Li9Pb4 (P63/mmc)

This crystal was modelled from Li9Ge4 (P63/mmc) by replacing Ge by Pb.

Structure relaxed by PBE in the program GPAW. Relaxed separately: the machine-learned potential MACE-MPA-0.

Computing times, on virtual CPUs of a shared server
Method | k-points | One run
PBE (GPAW) | 8×8×1 | 3.2 min on 6 CPUs
r2SCAN (VASP) | 8×8×1 | not given
MACE-MPA-0 | n/a | 1 s on 1 CPU
One run is the wall time to compute the 26-atom cell from scratch, at fixed geometry with those k-points, plus any analysis of its bands, orbitals and charges, which differs between methods.

The density of states is a broadened average over interpolated bands, and can be 20% or more from the value at the Fermi level itself.

{"space_group": "P63/mmc (No. 194)", "abc_angstrom": [4.829, 4.829, 26.387], "angles": [90, 90, 120], "sites": [["Li", "2d", 0.6667, 0.3333, 0.25], ["Li", "4f", 0.6667, 0.3333, 0.0187], ["Li", "4f", 0.6667, 0.3333, 0.132], ["Li", "4f", 0.3333, 0.6667, 0.0897], ["Li", "4e", 0, 0, 0.1785], ["Pb", "4e", 0, 0, 0.0602], ["Pb", "4f", 0.3333, 0.6667, 0.1941]]}

At 0 K, MACE-MPA-0 finds no imaginary vibration at the zone centre.

Property | PBE | MACE-MPA-0
Formation energy (eV/atom) | −0.308 | −0.283
Volume per atom (Å³) | 20.50 | 20.54
Bulk modulus (GPa) | n/a | 24
Density of states within 0.4 eV of E_F (states/eV per atom) | 0.27 | n/a

It has no band gap in PBE, and the states at the Fermi level are mainly Pb p.